Crystal record: H4GeNBr3 (R3)

H4GeNBr3 was built from H4GeNCl3 (R3) by replacing Cl by Br.

Method
VASP relaxed the cell in HSE06+D3, with PBE PAW potentials (H, N, Ge_d, Br), a 520 eV cutoff, Gaussian smearing of 0.02 eV, 25% exact exchange screened at 0.2 1/Å, and energies, forces and stresses corrected to twice the k-points along each axis by r2SCAN's change. A copy was also relaxed with r2SCAN+D3(BJ) (VASP).

Computing times, on virtual CPUs of a shared Intel Xeon server
Method | k-points | One run
HSE06+D3 (VASP) | 3×3×3 | 5 min on 1 CPU
r2SCAN+D3(BJ) (VASP) | 5×5×5 | 2.6 min on 1 CPU
OFR2 (VASP) | 5×5×5 | 24 min on 1 CPU
HSE06+BSE (VASP) | 6×6×6 | 33 min on 16 CPUs
One run is the wall time to compute the 9-atom cell from scratch, at fixed geometry with those k-points, plus any analysis of its bands, orbitals and charges, which differs between methods. Semilocal runs correct the energies, forces and stresses of HSE06+D3 (VASP) for a coarse k-mesh, and a single run's time leaves them out. The time of a method with +BSE in its name includes its semilocal bands and screening, but not the run whose gap it borrows.

The formation energy's elemental references include the Br2 molecule. Optical values are for the mean permittivity over polarisations, from direct transitions, broadened by 0.1 eV or more, and lack excitons, local fields and phonons. They have a k-mesh of their own (8×8×8), which can leave them a few per cent off. For HSE06+D3 they come from its own bands, often on a coarser mesh. The onset of absorption is not the band gap. In tests on known crystals, it was typically 23% too low in PBEsol and 8% too low in r2SCAN, but 9% too high with the hybrid HSE06. HSE06+D3 (VASP): In tests on layered crystals, this functional mostly had a layer's own lattice within 1%, but put the layers 2 to 3% too far apart. The HSE06+D3 k-mesh is coarse, which can put its gap about 0.05 eV off.

Structure
data_H4GeNBr3
_symmetry_space_group_name_H-M 'R3'
_symmetry_Int_Tables_number 146
_cell_length_a 7.502
_cell_length_b 7.502
_cell_length_c 11.5
_cell_angle_alpha 90
_cell_angle_beta 90
_cell_angle_gamma 120
loop_
_atom_site_label
_atom_site_fract_x
_atom_site_fract_y
_atom_site_fract_z
H1 0 0 0.0849
H2 0.541 0.1995 0.3002
N1 0 0 0.9959
Br1 0.1165 0.3414 0.2501
Ge1 0 0 0.4704

Stability
At 0 K, rev-vdW-DF2 in the program VASP finds no imaginary vibration at the zone centre, though the machine-learned potential SevenNet-0+D3(BJ) finds a vibration that is very soft or unstable.

Properties
Method | Band gap (eV) | Formation energy (eV/atom) | Volume per atom (Å³) | Onset of strong absorption (10 per μm), in eV
HSE06+D3 | 2.83 | n/a | 20.76 | 3.55
r2SCAN+D3(BJ) | 2.11 | −0.686 | 20.00 | 2.65

In HSE06+D3 the gap is nearly direct. In Quantum ESPRESSO, rev-vdW-DF2 gives a band gap of 1.46 eV (while in VASP it gives 1.28 eV). LDA in the program GPAW disagrees on the band gap, giving 0.52 eV. Rev-vdW-DF2 in the program VASP disagrees on the band gap, giving 1.28 eV.